Relaxed structures: Si3N4

One point defect at a time was put into Si3N4: N vacancy (site 2 of 2); Si vacancy; H interstitial. The perfect cell has 28 atoms. Its lattice was held, and the atoms relaxed.

A neutral N vacancy (site 2 of 2) in Si3N4 (P63/m), 28-atom cell, spin-polarized, relaxed in PBEsol (GPAW):
{"group": "P-6", "cell": {"a": 7.648, "c": 5.838}, "sites": [["N", "1b", 0, 0, 0.5], ["N", "2h", "1/3", "2/3", 0.2495], ["N", "3j", 0.3726, 0.0075, 0], ["N", "3k", 0.3734, 0.0062, 0.5], ["N", "6l", 0.3292, 0.2985, 0.2491], ["Si", "3j", 0.246, 0.1484, 0], ["Si", "3k", 0.2619, 0.1569, 0.5], ["Si", "6l", 0.0722, 0.5111, 0.2488]]}

A neutral Si vacancy in Si3N4 (P63/m), 28-atom cell, spin-polarized, relaxed in PBEsol (GPAW):
27
Lattice="-5.8379 0 0 0 -3.8239 -6.6233 0 -3.8239 6.6233" pbc="T T T"
N -3.317 -4.889 -4.445
N -0.62 -4.889 -4.445
Si -1.968 -4.004 -3.925
N -1.968 -3.826 -2.186
N -4.887 -3.809 -2.053
N -3.416 -1.354 -2.003
N -0.521 -1.354 -2.003
Si -4.887 -2.166 -1.561
Si -1.968 -2.204 -1.547
Si -4.887 -5.275 -1.15
Si -1.968 -5.239 -1.155
N -3.424 -5.314 -0.204
N -0.513 -5.314 -0.204
N -1.968 -2.453 0.163
N -4.887 -2.346 0.189
Si -3.421 -2.413 1.154
Si -0.516 -2.413 1.154
Si -3.443 -5.455 1.546
Si -0.494 -5.455 1.546
N -1.968 -6.23 2.025
N -4.887 -6.181 2.093
N -3.423 -3.825 2.173
N -0.514 -3.825 2.173
Si -3.423 -3.591 3.887
Si -0.514 -3.591 3.887
N -4.887 -2.813 4.409
N -1.968 -2.796 4.414

A neutral H interstitial in Si3N4 (P63/m), 28-atom cell, relaxed in PBEsol (GPAW):
29
Lattice="-5.8379 0 0 0 -3.8239 -6.6233 0 -3.8239 6.6233" pbc="T T T"
H -3.428 -4.231 -5.561
N -3.428 -4.811 -4.652
N -0.509 -4.952 -4.468
Si -4.964 -4.083 -3.912
Si -1.892 -4.083 -3.912
N -4.875 -3.911 -2.208
N -1.981 -3.911 -2.208
N -0.509 -1.454 -1.971
N -3.428 -1.45 -1.972
Si -4.888 -2.301 -1.54
Si -1.968 -2.301 -1.54
Si -4.886 -5.276 -1.133
Si -1.969 -5.276 -1.133
N -3.428 -5.27 -0.175
N -0.509 -5.3 -0.177
N -4.889 -2.529 0.19
N -1.967 -2.529 0.19
Si -3.428 -2.616 1.11
Si -0.509 -2.553 1.147
Si -3.428 -5.493 1.557
Si -0.509 -5.501 1.563
N -4.885 -6.33 2.004
N -1.971 -6.33 2.004
N -3.428 -3.889 2.249
N -0.509 -3.901 2.232
Si -3.428 -3.666 3.975
Si -0.509 -3.677 3.958
N -4.889 -2.856 4.455
N -1.966 -2.856 4.455
